Relaxed structures: K2NiF4

Biaxial strain was applied to K2NiF4 in the (001) plane. Positive strain is tensile. The atoms and the rest of the lattice relaxed, so that the only stress is the imposed one.

K2NiF4 (I4/mmm), -1.2% biaxial strain in the (001) plane, spin-polarized, relaxed in PBEsol (GPAW):
{"group": "I4/mmm", "cell": {"a": 3.957, "c": 13.039}, "sites": [["F", "4c", 0, 0.5, 0], ["F", "4e", 0, 0, 0.1542], ["K", "4e", 0, 0, 0.3548], ["Ni", "2a", 0, 0, 0]]}

K2NiF4 (I4/mmm), +2.4% biaxial strain in the (001) plane, spin-polarized, relaxed in PBEsol (GPAW):
{"group": "I4/mmm", "cell": {"a": 4.101, "c": 12.76}, "sites": [["F", "4c", 0, 0.5, 0], ["F", "4e", 0, 0, 0.1544], ["K", "4e", 0, 0, 0.3571], ["Ni", "2a", 0, 0, 0]]}
